Relaxed structures: Ta2Nb3CN4

One point defect at a time was put into Ta2Nb3CN4: Nb vacancy (next to 2 C and 4 N); Nb vacancy (next to 3 C and 3 N); H interstitial. The perfect cell has 30 atoms. Its lattice was held, and the atoms relaxed.

A neutral Nb vacancy (next to 2 C and 4 N) in Ta2Nb3CN4 (Cm), 30-atom cell, relaxed in PBEsol (VASP):
29
Lattice="3.8277 4.4256 0.0126 -3.8277 4.4256 -0.0126 -3.0179 0 9.5131" pbc="T T T"
Nb 2.211 2.952 0.361
Nb -1.738 4.426 0.404
Nb 2.211 5.9 0.361
C 0.565 1.596 0.549
C 0.565 7.256 0.549
C 0.559 4.426 0.68
Nb 0.052 2.922 2.201
Nb 0.052 5.929 2.201
N -1.672 1.602 2.559
N -1.449 4.426 2.623
N -1.672 7.25 2.559
Ta 1.854 4.426 4.046
Ta -2.057 3 4.123
Ta -2.057 5.852 4.123
N 0.156 2.943 4.451
N -3.657 4.426 4.538
N 0.156 5.909 4.451
Ta -4.203 2.957 6.025
Ta -0.363 4.426 6.017
Ta -4.203 5.894 6.025
N -1.992 0 6.278
N -2.003 2.956 6.326
N -2.003 5.895 6.326
Nb -2.531 1.48 7.924
Nb -2.531 7.371 7.924
Nb -2.544 4.426 7.952
N -4.179 2.96 8.218
N -0.343 4.426 8.208
N -4.179 5.891 8.218

A neutral Nb vacancy (next to 3 C and 3 N) in Ta2Nb3CN4 (Cm), 30-atom cell, relaxed in PBEsol (VASP):
29
Lattice="3.8277 4.4256 0.0126 -3.8277 4.4256 -0.0126 -3.0179 0 9.5131" pbc="T T T"
Nb 2.161 2.921 0.304
Nb 2.161 5.93 0.304
C 0.494 1.585 0.625
C 0.494 7.266 0.625
C 0.695 4.426 0.721
Nb -3.647 4.426 2.116
Nb 0.076 2.996 2.214
Nb 0.076 5.856 2.214
N -1.556 1.478 2.544
N -1.556 7.374 2.544
N -1.523 4.426 2.69
Ta -2.058 2.953 4.13
Ta 1.788 4.426 4.116
Ta -2.058 5.898 4.13
N -3.685 4.426 4.428
N 0.136 2.956 4.476
N 0.136 5.895 4.476
Ta -4.214 2.936 6.017
Ta -4.214 5.915 6.017
Ta -0.395 4.426 6.055
N -2.031 2.958 6.341
N 1.816 4.426 6.337
N -2.031 5.893 6.341
Nb -2.518 1.478 7.957
Nb -2.637 4.426 7.993
Nb -2.518 7.373 7.957
N -4.154 2.833 8.118
N -4.154 6.018 8.118
N -0.359 4.426 8.22

A neutral H interstitial in Ta2Nb3CN4 (Cm), 30-atom cell, relaxed in PBEsol (VASP):
31
Lattice="3.8277 4.4256 0.0126 -3.8277 4.4256 -0.0126 -3.0179 0 9.5131" pbc="T T T"
Nb 2.184 2.906 0.285
Nb -1.621 4.426 0.296
Nb 2.184 5.945 0.285
C 0.585 1.477 0.63
C 0.579 4.426 0.623
C 0.585 7.374 0.63
H 2.849 4.426 0.893
Nb 0.093 2.949 2.208
Nb -3.701 4.426 2.234
Nb 0.093 5.903 2.208
N -1.555 1.483 2.561
N -1.545 4.426 2.554
N -1.555 7.368 2.561
Ta -2.04 2.945 4.115
Ta 1.778 4.426 4.119
Ta -2.04 5.906 4.115
N -3.678 4.426 4.445
N 0.151 2.95 4.455
N 0.151 5.901 4.455
Ta -4.196 2.951 6.006
Ta -0.37 4.426 6.014
Ta -4.196 5.9 6.006
N -1.996 2.948 6.312
N -5.823 4.426 6.296
N -1.996 5.903 6.312
Nb -2.522 1.471 7.902
Nb -2.516 4.426 7.91
Nb -2.522 7.381 7.902
N -4.152 2.954 8.183
N -0.327 4.426 8.183
N -4.152 5.897 8.183
